Relaxed structures: Y4PtZn2Al

Films of Y4PtZn2Al with (11-20) faces were cut to different thicknesses. Each has the bulk's composition, and bare surfaces. Indices refer to the conventional cell of the ordered crystal (R-3m). On the cubic axes of the simpler crystal in which Al and Pt aren't told apart, (11-20) is of the type {110}. The in-plane lattice was held at the bulk's, and all atoms relaxed.

The (11-20) surface of Y4PtZn2Al (R-3m), 5.0 Å film, relaxed in r2SCAN:
16
Lattice="8.6802 -0.0038 0 -2.9049 8.2036 0 0 0 15.484" pbc="T T F"
Y 4.544 3.366 6.138
Y 1.232 4.833 6.138
Y 7.272 1.198 6.415
Y -1.497 7.002 6.415
Al 4.34 -0.002 6.769
Zn 1.866 1.956 6.79
Zn 3.91 6.244 6.79
Pt -1.452 4.102 6.986
Pt 0 0 8.498
Zn 5.362 2.142 8.694
Al 2.888 4.1 8.715
Zn 0.413 6.058 8.694
Y -0.044 2.9 9.069
Y 5.819 5.3 9.069
Y 2.684 0.732 9.346
Y 3.091 7.468 9.346

The (11-20) surface of Y4PtZn2Al (R-3m), 5.0 Å film, relaxed in PBEsol:
16
Lattice="8.5894 -0.002 0 -2.8729 8.1132 0 0 0 15.484" pbc="T T F"
Y 4.484 3.316 6.163
Y 1.232 4.795 6.163
Y 7.194 1.184 6.418
Y -1.478 6.927 6.418
Al 4.295 -0.001 6.768
Zn 1.823 1.922 6.808
Zn 3.893 6.189 6.808
Pt -1.436 4.057 6.992
Pt 0 0 8.492
Zn 5.33 2.133 8.676
Al 2.858 4.056 8.716
Zn 0.387 5.978 8.676
Y -0.041 2.87 9.066
Y 5.758 5.241 9.066
Y 2.669 0.738 9.321
Y 3.048 7.373 9.321

The (11-20) surface of Y4PtZn2Al (R-3m), 7.5 Å film, relaxed in r2SCAN:
24
Lattice="8.6802 -0.0038 0 -2.9049 8.2036 0 0 0 17.9681" pbc="T T F"
Al 4.34 -0.002 6.345
Zn 1.714 1.924 6.415
Y 4.464 3.194 6.408
Y 1.311 5.006 6.408
Zn 4.061 6.276 6.415
Y 7.314 1.131 6.485
Y -1.539 7.069 6.485
Pt -1.452 4.102 6.924
Pt 0 0 8.984
Y 2.853 0.927 8.984
Zn 5.702 2.167 8.984
Y 0.014 2.961 8.984
Al 2.888 4.1 8.984
Y 5.762 5.239 8.984
Zn 0.074 6.033 8.984
Y 2.922 7.272 8.984
Pt -1.452 4.102 11.044
Y 7.314 1.131 11.483
Y -1.539 7.069 11.483
Al 4.34 -0.002 11.623
Zn 1.714 1.924 11.553
Y 4.464 3.194 11.56
Y 1.311 5.006 11.56
Zn 4.061 6.276 11.553

The (11-20) surface of Y4PtZn2Al (R-3m), 7.5 Å film, relaxed in PBEsol:
24
Lattice="8.5894 -0.002 0 -2.8729 8.1132 0 0 0 17.9681" pbc="T T F"
Al 4.295 -0.001 6.383
Y 4.418 3.166 6.438
Y 1.298 4.945 6.438
Y 7.24 1.123 6.516
Zn 1.702 1.9 6.453
Zn 4.014 6.211 6.453
Y -1.523 6.989 6.516
Pt -1.436 4.057 6.946
Pt 0 0 8.984
Y 2.835 0.919 8.984
Zn 5.645 2.141 8.984
Y 0.03 2.924 8.984
Al 2.858 4.056 8.984
Y 5.687 5.187 8.984
Zn 0.072 5.97 8.984
Y 2.881 7.192 8.984
Pt -1.436 4.057 11.023
Y 7.24 1.123 11.452
Zn 1.702 1.9 11.515
Y 4.418 3.166 11.53
Y 1.298 4.945 11.53
Zn 4.014 6.211 11.515
Y -1.523 6.989 11.452
Al 4.295 -0.001 11.585

The (11-20) surface of Y4PtZn2Al (R-3m), 9.9 Å film, relaxed in r2SCAN:
32
Lattice="8.6802 -0.0038 0 -2.9049 8.2036 0 0 0 20.4521" pbc="T T F"
Y 4.511 3.222 6.23
Y 1.264 4.978 6.23
Y 7.335 1.137 6.447
Y -1.56 7.063 6.447
Al 4.34 -0.002 6.477
Zn 1.741 1.955 6.538
Zn 4.034 6.245 6.538
Pt -1.452 4.102 6.918
Zn 5.609 2.091 8.723
Al 2.888 4.1 8.706
Zn 0.167 6.109 8.723
Pt 0 0 8.77
Y 2.82 0.944 9.096
Y -0.036 3.014 9.053
Y 5.812 5.186 9.053
Y 2.956 7.256 9.096
Y 7.264 1.084 11.399
Y 4.408 3.154 11.356
Y 1.367 5.045 11.356
Y -1.489 7.116 11.399
Al 4.34 -0.002 11.746
Zn 1.619 2.007 11.729
Pt -1.452 4.102 11.682
Zn 4.156 6.193 11.729
Pt 0 0 13.534
Zn 5.487 2.143 13.914
Zn 0.289 6.057 13.914
Y -0.107 2.961 14.005
Al 2.888 4.1 13.975
Y 5.883 5.239 14.005
Y 2.717 0.876 14.222
Y 3.059 7.324 14.222

The (11-20) surface of Y4PtZn2Al (R-3m), 9.9 Å film, relaxed in PBEsol:
32
Lattice="8.5894 -0.002 0 -2.8729 8.1132 0 0 0 20.4521" pbc="T T F"
Y 4.462 3.195 6.268
Y 1.255 4.917 6.268
Al 4.295 -0.001 6.525
Y 7.259 1.129 6.477
Y -1.542 6.982 6.477
Zn 1.723 1.929 6.59
Zn 3.993 6.182 6.59
Pt -1.436 4.057 6.957
Zn 5.555 2.073 8.734
Al 2.858 4.056 8.721
Zn 0.162 6.038 8.734
Pt 0 0 8.763
Y 2.799 0.933 9.114
Y -0.026 2.979 9.073
Y 5.742 5.132 9.073
Y 2.918 7.178 9.114
Y 4.354 3.122 11.338
Y 1.362 4.99 11.338
Y 7.179 1.076 11.379
Y -1.462 7.035 11.379
Al 4.295 -0.001 11.731
Zn 1.598 1.982 11.719
Pt -1.436 4.057 11.69
Zn 4.118 6.13 11.719
Pt 0 0 13.495
Zn 5.43 2.126 13.862
Al 2.858 4.056 13.928
Zn 0.287 5.985 13.862
Y -0.106 2.926 13.976
Y 5.822 5.185 13.976
Y 2.691 0.86 14.184
Y 3.025 7.251 14.184

The (11-20) surface of Y4PtZn2Al (R-3m), 12.4 Å film, relaxed in r2SCAN:
40
Lattice="8.6802 -0.0038 0 -2.9049 8.2036 0 0 0 22.9362" pbc="T T F"
Al 4.34 -0.002 6.35
Y 7.319 1.16 6.417
Zn 1.681 1.938 6.422
Y 4.457 3.205 6.361
Y 1.318 4.995 6.361
Zn 4.095 6.262 6.422
Y -1.543 7.04 6.417
Pt -1.452 4.102 6.91
Pt 0 0 8.763
Zn 5.655 2.092 8.862
Al 2.888 4.1 8.913
Zn 0.121 6.108 8.862
Y 2.8 0.944 8.96
Y -0.059 2.999 9.047
Y 5.834 5.201 9.047
Y 2.975 7.256 8.96
Al 4.34 -0.002 11.468
Y 7.294 1.017 11.468
Zn 1.665 2.106 11.468
Y 4.441 3.095 11.468
Pt -1.452 4.102 11.468
Y 1.335 5.105 11.468
Zn 4.11 6.094 11.468
Y -1.518 7.183 11.468
Y -0.059 2.999 13.889
Y 5.834 5.201 13.889
Y 2.8 0.944 13.976
Al 2.888 4.1 14.024
Y 2.975 7.256 13.976
Zn 5.655 2.092 14.075
Zn 0.121 6.108 14.075
Pt 0 0 14.174
Pt -1.452 4.102 16.026
Y 7.319 1.16 16.519
Zn 1.681 1.938 16.514
Zn 4.095 6.262 16.514
Y -1.543 7.04 16.519
Al 4.34 -0.002 16.586
Y 4.457 3.205 16.575
Y 1.318 4.995 16.575

The (11-20) surface of Y4PtZn2Al (R-3m), 12.4 Å film, relaxed in PBEsol:
40
Lattice="8.5894 -0.002 0 -2.8729 8.1132 0 0 0 22.9362" pbc="T T F"
Al 4.295 -0.001 6.414
Y 4.413 3.175 6.414
Y 1.304 4.937 6.414
Y 7.242 1.149 6.476
Zn 1.666 1.916 6.493
Zn 4.051 6.195 6.493
Y -1.526 6.962 6.476
Pt -1.436 4.057 6.966
Pt 0 0 8.8
Zn 5.593 2.068 8.883
Al 2.858 4.056 8.93
Zn 0.123 6.043 8.883
Y 2.781 0.934 8.991
Y 2.936 7.177 8.991
Y -0.046 2.966 9.082
Y 5.763 5.146 9.082
Al 4.295 -0.001 11.468
Y 7.213 1.002 11.468
Zn 1.651 2.079 11.468
Y 4.384 3.062 11.468
Pt -1.436 4.057 11.468
Y 1.332 5.049 11.468
Zn 4.066 6.032 11.468
Y -1.496 7.109 11.468
Y 2.781 0.934 13.946
Y -0.046 2.966 13.855
Y 5.763 5.146 13.855
Y 2.936 7.177 13.946
Al 2.858 4.056 14.007
Pt 0 0 14.136
Zn 5.593 2.068 14.053
Zn 0.123 6.043 14.053
Pt -1.436 4.057 15.97
Zn 1.666 1.916 16.443
Zn 4.051 6.195 16.443
Al 4.295 -0.001 16.522
Y 7.242 1.149 16.46
Y 4.413 3.175 16.522
Y 1.304 4.937 16.522
Y -1.526 6.962 16.46
